Relaxed structures: YSe

In YSe, every Se atom was replaced by S or As. Each began in the structure of YSe, and the atoms and the lattice relaxed within its symmetry.

YSe (Fm-3m), relaxed in AM05 (VASP):
{"group": "Fm-3m", "cell": {"a": 5.693}, "sites": [["Se", "4a", 0, 0, 0], ["Y", "4b", 0, 0, 0.5]]}

YSe (Fm-3m), relaxed in rSCAN (VASP):
{"group": "Fm-3m", "cell": {"a": 5.754}, "sites": [["Se", "4a", 0, 0, 0], ["Y", "4b", 0, 0, 0.5]]}

YS (Fm-3m), relaxed in AM05 (VASP):
{"group": "Fm-3m", "cell": {"a": 5.461}, "sites": [["S", "4a", 0, 0, 0], ["Y", "4b", 0, 0, 0.5]]}

YS (Fm-3m), relaxed in rSCAN (VASP):
{"group": "Fm-3m", "cell": {"a": 5.517}, "sites": [["S", "4a", 0, 0, 0], ["Y", "4b", 0, 0, 0.5]]}

YS (Fm-3m), relaxed in LDA (CP2K):
{"group": "Fm-3m", "cell": {"a": 5.401}, "sites": [["S", "4a", 0, 0, 0], ["Y", "4b", 0, 0, 0.5]]}

YAs (Fm-3m), relaxed in AM05 (VASP):
{"group": "Fm-3m", "cell": {"a": 5.752}, "sites": [["As", "4a", 0, 0, 0], ["Y", "4b", 0, 0, 0.5]]}

YAs (Fm-3m), relaxed in rSCAN (VASP):
{"group": "Fm-3m", "cell": {"a": 5.819}, "sites": [["As", "4a", 0, 0, 0], ["Y", "4b", 0, 0, 0.5]]}

YS (Fm-3m), held on the lattice of YSe, relaxed in PBEsol (GPAW):
{"group": "Fm-3m", "cell": {"a": 5.684}, "sites": [["S", "4a", 0, 0, 0], ["Y", "4b", 0, 0, 0.5]]}

YS (Fm-3m), held on the lattice of YSe, relaxed in AM05 (VASP):
{"group": "Fm-3m", "cell": {"a": 5.693}, "sites": [["S", "4a", 0, 0, 0], ["Y", "4b", 0, 0, 0.5]]}

YS (Fm-3m), held on the lattice of YSe, relaxed in rSCAN (VASP):
{"group": "Fm-3m", "cell": {"a": 5.754}, "sites": [["S", "4a", 0, 0, 0], ["Y", "4b", 0, 0, 0.5]]}

YS (Fm-3m), held on the lattice of YSe, relaxed in LDA (CP2K):
{"group": "Fm-3m", "cell": {"a": 5.634}, "sites": [["S", "4a", 0, 0, 0], ["Y", "4b", 0, 0, 0.5]]}
